Relaxed structures: HfNb2V3N6

One point defect at a time was put into HfNb2V3N6: Hf-on-V antisite (site 2 of 3); Hf-on-Nb antisite (site 2 of 2); Hf vacancy. The perfect cell has 48 atoms. Its lattice was held, and the atoms relaxed.

HfNb2V3N6 (P3m1), relaxed in r2SCAN+SOC:
{"group": "P3m1", "cell": {"a": 2.903, "c": 16.046}, "sites": [["Hf", "1a", 0, 0, 0.0929], ["N", "1b", "1/3", "2/3", 0.0019], ["N", "1b", "1/3", "2/3", 0.1826], ["N", "1b", "1/3", "2/3", 0.3383], ["N", "1b", "1/3", "2/3", 0.4956], ["N", "1b", "1/3", "2/3", 0.6532], ["N", "1b", "1/3", "2/3", 0.8287], ["Nb", "1a", 0, 0, 0.7405], ["Nb", "1c", "2/3", "1/3", 0.9167], ["V", "1a", 0, 0, 0.4168], ["V", "1c", "2/3", "1/3", 0.259], ["V", "1c", "2/3", "1/3", 0.5739]]}

A neutral Hf-on-V antisite (site 2 of 3) in HfNb2V3N6 (P3m1), 48-atom cell, relaxed in r2SCAN:
{"group": "P3m1", "cell": {"a": 5.807, "c": 16.05}, "sites": [["Hf", "1a", 0, 0, 0.5731], ["Hf", "1c", "2/3", "1/3", 0.0928], ["Hf", "3d", 0.1667, 0.3333, 0.0929], ["N", "1b", "1/3", "2/3", 0.0023], ["N", "1b", "1/3", "2/3", 0.1822], ["N", "1b", "1/3", "2/3", 0.3373], ["N", "1b", "1/3", "2/3", 0.4946], ["N", "1b", "1/3", "2/3", 0.6542], ["N", "1b", "1/3", "2/3", 0.8297], ["N", "3d", 0.3326, 0.1663, 0.83], ["N", "3d", 0.333, 0.1665, 0.3369], ["N", "3d", 0.3334, 0.1667, 0.0023], ["N", "3d", 0.3335, 0.1667, 0.1821], ["N", "3d", 0.3418, 0.1709, 0.6567], ["N", "3d", 0.3453, 0.1726, 0.4923], ["Nb", "1a", 0, 0, 0.9175], ["Nb", "1c", "2/3", "1/3", 0.7425], ["Nb", "3d", 0, 0.5, 0.9175], ["Nb", "3d", 0.1673, 0.3345, 0.7419], ["V", "1a", 0, 0, 0.258], ["V", "1c", "2/3", "1/3", 0.4158], ["V", "3d", 0.0062, 0.5031, 0.574], ["V", "3d", 0.1686, 0.3372, 0.4151], ["V", "3d", 0.5003, 0.0005, 0.2581]]}

A neutral Hf-on-V antisite (site 2 of 3) in HfNb2V3N6 (P3m1), 48-atom cell, relaxed in PBEsol:
{"group": "P3m1", "cell": {"a": 5.782, "c": 15.875}, "sites": [["Hf", "1a", 0, 0, 0.573], ["Hf", "1c", "2/3", "1/3", 0.093], ["Hf", "3d", 0.1667, 0.3333, 0.093], ["N", "1b", "1/3", "2/3", 0.0019], ["N", "1b", "1/3", "2/3", 0.1829], ["N", "1b", "1/3", "2/3", 0.3377], ["N", "1b", "1/3", "2/3", 0.4946], ["N", "1b", "1/3", "2/3", 0.6538], ["N", "1b", "1/3", "2/3", 0.8292], ["N", "3d", 0.3321, 0.1661, 0.8296], ["N", "3d", 0.3327, 0.1664, 0.3374], ["N", "3d", 0.3334, 0.1667, 0.1828], ["N", "3d", 0.3335, 0.1667, 0.0019], ["N", "3d", 0.3434, 0.1717, 0.6563], ["N", "3d", 0.3466, 0.1733, 0.4924], ["Nb", "1a", 0, 0, 0.9173], ["Nb", "1c", "2/3", "1/3", 0.7427], ["Nb", "3d", 0.0001, 0.5, 0.9171], ["Nb", "3d", 0.1673, 0.3345, 0.7415], ["V", "1a", 0, 0, 0.2584], ["V", "1c", "2/3", "1/3", 0.4155], ["V", "3d", 0.0037, 0.5019, 0.574], ["V", "3d", 0.1685, 0.337, 0.4155], ["V", "3d", 0.5001, 0.0003, 0.2585]]}

A neutral Hf-on-V antisite (site 2 of 3) in HfNb2V3N6 (P3m1), 48-atom cell, relaxed in r2SCAN+SOC:
{"group": "P3m1", "cell": {"a": 5.807, "c": 16.046}, "sites": [["Hf", "1a", 0, 0, 0.5731], ["Hf", "1c", "2/3", "1/3", 0.0929], ["Hf", "3d", 0.1667, 0.3333, 0.0929], ["N", "1b", "1/3", "2/3", 0.0024], ["N", "1b", "1/3", "2/3", 0.1821], ["N", "1b", "1/3", "2/3", 0.3373], ["N", "1b", "1/3", "2/3", 0.4946], ["N", "1b", "1/3", "2/3", 0.6542], ["N", "1b", "1/3", "2/3", 0.8297], ["N", "3d", 0.3326, 0.1663, 0.83], ["N", "3d", 0.3331, 0.1666, 0.3369], ["N", "3d", 0.3334, 0.1667, 0.0024], ["N", "3d", 0.3334, 0.1667, 0.182], ["N", "3d", 0.3418, 0.1709, 0.6567], ["N", "3d", 0.3451, 0.1726, 0.4923], ["Nb", "1a", 0, 0, 0.9176], ["Nb", "1c", "2/3", "1/3", 0.7425], ["Nb", "3d", 0, 0.5, 0.9175], ["Nb", "3d", 0.1673, 0.3345, 0.742], ["V", "1a", 0, 0, 0.258], ["V", "1c", "2/3", "1/3", 0.4158], ["V", "3d", 0.0062, 0.5031, 0.574], ["V", "3d", 0.1686, 0.3372, 0.4151], ["V", "3d", 0.5003, 0.0005, 0.2581]]}

A neutral Hf-on-Nb antisite (site 2 of 2) in HfNb2V3N6 (P3m1), 48-atom cell, relaxed in r2SCAN:
{"group": "P3m1", "cell": {"a": 5.807, "c": 16.05}, "sites": [["Hf", "1a", 0, 0, 0.9164], ["Hf", "1c", "2/3", "1/3", 0.0921], ["Hf", "3d", 0.1666, 0.3332, 0.0925], ["N", "1b", "1/3", "2/3", 0.0025], ["N", "1b", "1/3", "2/3", 0.1826], ["N", "1b", "1/3", "2/3", 0.3383], ["N", "1b", "1/3", "2/3", 0.4957], ["N", "1b", "1/3", "2/3", 0.6531], ["N", "1b", "1/3", "2/3", 0.8285], ["N", "3d", 0.3328, 0.1664, 0.653], ["N", "3d", 0.3329, 0.1665, 0.1828], ["N", "3d", 0.3333, 0.1667, 0.3383], ["N", "3d", 0.3334, 0.1667, 0.4957], ["N", "3d", 0.3353, 0.1676, 0.0031], ["N", "3d", 0.3366, 0.1683, 0.8272], ["Nb", "1c", "2/3", "1/3", 0.7403], ["Nb", "3d", 0.0013, 0.5007, 0.9172], ["Nb", "3d", 0.1667, 0.3334, 0.7407], ["V", "1a", 0, 0, 0.2593], ["V", "1a", 0, 0, 0.5739], ["V", "1c", "2/3", "1/3", 0.4168], ["V", "3d", 0.0002, 0.5001, 0.574], ["V", "3d", 0.1667, 0.3334, 0.4169], ["V", "3d", 0.5, 0, 0.2589]]}

A neutral Hf-on-Nb antisite (site 2 of 2) in HfNb2V3N6 (P3m1), 48-atom cell, relaxed in PBEsol:
{"group": "P3m1", "cell": {"a": 5.782, "c": 15.875}, "sites": [["Hf", "1a", 0, 0, 0.9159], ["Hf", "1c", "2/3", "1/3", 0.0925], ["Hf", "3d", 0.1666, 0.3332, 0.0926], ["N", "1b", "1/3", "2/3", 0.0019], ["N", "1b", "1/3", "2/3", 0.1835], ["N", "1b", "1/3", "2/3", 0.3389], ["N", "1b", "1/3", "2/3", 0.4957], ["N", "1b", "1/3", "2/3", 0.6527], ["N", "1b", "1/3", "2/3", 0.8279], ["N", "3d", 0.3327, 0.1663, 0.6526], ["N", "3d", 0.3329, 0.1664, 0.1836], ["N", "3d", 0.3333, 0.1667, 0.3389], ["N", "3d", 0.3334, 0.1667, 0.4956], ["N", "3d", 0.3358, 0.1679, 0.0027], ["N", "3d", 0.3372, 0.1686, 0.8266], ["Nb", "1c", "2/3", "1/3", 0.7396], ["Nb", "3d", 0.0009, 0.5004, 0.9167], ["Nb", "3d", 0.1667, 0.3334, 0.7402], ["V", "1a", 0, 0, 0.2599], ["V", "1a", 0, 0, 0.5737], ["V", "1c", "2/3", "1/3", 0.4172], ["V", "3d", 0.0001, 0.5, 0.2596], ["V", "3d", 0.0002, 0.5001, 0.5738], ["V", "3d", 0.1667, 0.3334, 0.4173]]}

A neutral Hf-on-Nb antisite (site 2 of 2) in HfNb2V3N6 (P3m1), 48-atom cell, relaxed in r2SCAN+SOC:
{"group": "P3m1", "cell": {"a": 5.807, "c": 16.046}, "sites": [["Hf", "1a", 0, 0, 0.0921], ["Hf", "1b", "1/3", "2/3", 0.9164], ["Hf", "3d", 0.0001, 0.5001, 0.0925], ["N", "1c", "2/3", "1/3", 0.0026], ["N", "1c", "2/3", "1/3", 0.1825], ["N", "1c", "2/3", "1/3", 0.3382], ["N", "1c", "2/3", "1/3", 0.4957], ["N", "1c", "2/3", "1/3", 0.6531], ["N", "1c", "2/3", "1/3", 0.8285], ["N", "3d", 0.1651, 0.3301, 0.8272], ["N", "3d", 0.1657, 0.3314, 0.0032], ["N", "3d", 0.1667, 0.3333, 0.4956], ["N", "3d", 0.1667, 0.3333, 0.3383], ["N", "3d", 0.1669, 0.3337, 0.1827], ["N", "3d", 0.1669, 0.3338, 0.653], ["Nb", "1a", 0, 0, 0.7404], ["Nb", "3d", 0.3346, 0.1673, 0.9172], ["Nb", "3d", 0.5, 0.0001, 0.7407], ["V", "1a", 0, 0, 0.4168], ["V", "1b", "1/3", "2/3", 0.2592], ["V", "1b", "1/3", "2/3", 0.5739], ["V", "3d", 0.3333, 0.1667, 0.2589], ["V", "3d", 0.3335, 0.1667, 0.574], ["V", "3d", 0.5, 0, 0.4169]]}

A neutral Hf vacancy in HfNb2V3N6 (P3m1), 48-atom cell, relaxed in r2SCAN:
{"group": "P3m1", "cell": {"a": 5.807, "c": 16.05}, "sites": [["Hf", "3d", 0.3419, 0.171, 0.0926], ["N", "1a", 0, 0, 0.0058], ["N", "1a", 0, 0, 0.1789], ["N", "1a", 0, 0, 0.3366], ["N", "1a", 0, 0, 0.4952], ["N", "1a", 0, 0, 0.6536], ["N", "1a", 0, 0, 0.8299], ["N", "3d", 0.0001, 0.5, 0.4953], ["N", "3d", 0.0018, 0.5009, 0.3371], ["N", "3d", 0.0023, 0.5011, 0.8295], ["N", "3d", 0.5001, 0.0002, 0.6537], ["N", "3d", 0.5033, 0.0065, 0.1822], ["N", "3d", 0.5035, 0.0071, 0.0023], ["Nb", "1b", "1/3", "2/3", 0.7418], ["Nb", "1c", "2/3", "1/3", 0.9163], ["Nb", "3d", 0.1677, 0.3355, 0.9204], ["Nb", "3d", 0.3328, 0.1664, 0.7418], ["V", "1b", "1/3", "2/3", 0.4155], ["V", "1c", "2/3", "1/3", 0.2601], ["V", "1c", "2/3", "1/3", 0.5742], ["V", "3d", 0.1666, 0.3332, 0.5742], ["V", "3d", 0.1688, 0.3376, 0.2549], ["V", "3d", 0.332, 0.166, 0.4158]]}

A neutral Hf vacancy in HfNb2V3N6 (P3m1), 48-atom cell, relaxed in PBEsol:
{"group": "P3m1", "cell": {"a": 5.782, "c": 15.875}, "sites": [["Hf", "3d", 0.3414, 0.1707, 0.0928], ["N", "1a", 0, 0, 0.0048], ["N", "1a", 0, 0, 0.1803], ["N", "1a", 0, 0, 0.3372], ["N", "1a", 0, 0, 0.4953], ["N", "1a", 0, 0, 0.6533], ["N", "1a", 0, 0, 0.8294], ["N", "3d", 0.0001, 0.5, 0.4953], ["N", "3d", 0.002, 0.501, 0.3377], ["N", "3d", 0.0026, 0.5013, 0.8289], ["N", "3d", 0.5002, 0.0003, 0.6533], ["N", "3d", 0.5023, 0.0047, 0.1828], ["N", "3d", 0.503, 0.006, 0.0017], ["Nb", "1b", "1/3", "2/3", 0.7411], ["Nb", "1c", "2/3", "1/3", 0.9156], ["Nb", "3d", 0.1677, 0.3354, 0.9198], ["Nb", "3d", 0.3329, 0.1664, 0.7413], ["V", "1b", "1/3", "2/3", 0.416], ["V", "1c", "2/3", "1/3", 0.2609], ["V", "1c", "2/3", "1/3", 0.574], ["V", "3d", 0.1666, 0.3332, 0.5741], ["V", "3d", 0.1686, 0.3372, 0.2557], ["V", "3d", 0.3322, 0.1661, 0.4163]]}

A neutral Hf vacancy in HfNb2V3N6 (P3m1), 48-atom cell, relaxed in r2SCAN+SOC:
{"group": "P3m1", "cell": {"a": 5.807, "c": 16.046}, "sites": [["Hf", "3d", 0.3419, 0.1709, 0.0926], ["N", "1a", 0, 0, 0.006], ["N", "1a", 0, 0, 0.1788], ["N", "1a", 0, 0, 0.3365], ["N", "1a", 0, 0, 0.4952], ["N", "1a", 0, 0, 0.6536], ["N", "1a", 0, 0, 0.8299], ["N", "3d", 0.0001, 0.5, 0.4953], ["N", "3d", 0.0018, 0.5009, 0.3371], ["N", "3d", 0.0023, 0.5011, 0.8295], ["N", "3d", 0.5001, 0.0002, 0.6537], ["N", "3d", 0.5033, 0.0066, 0.1821], ["N", "3d", 0.5036, 0.0071, 0.0024], ["Nb", "1b", "1/3", "2/3", 0.7418], ["Nb", "1c", "2/3", "1/3", 0.9164], ["Nb", "3d", 0.1678, 0.3355, 0.9204], ["Nb", "3d", 0.3328, 0.1664, 0.7419], ["V", "1b", "1/3", "2/3", 0.4154], ["V", "1c", "2/3", "1/3", 0.2601], ["V", "1c", "2/3", "1/3", 0.5742], ["V", "3d", 0.1666, 0.3332, 0.5742], ["V", "3d", 0.1688, 0.3376, 0.2549], ["V", "3d", 0.332, 0.166, 0.4158]]}
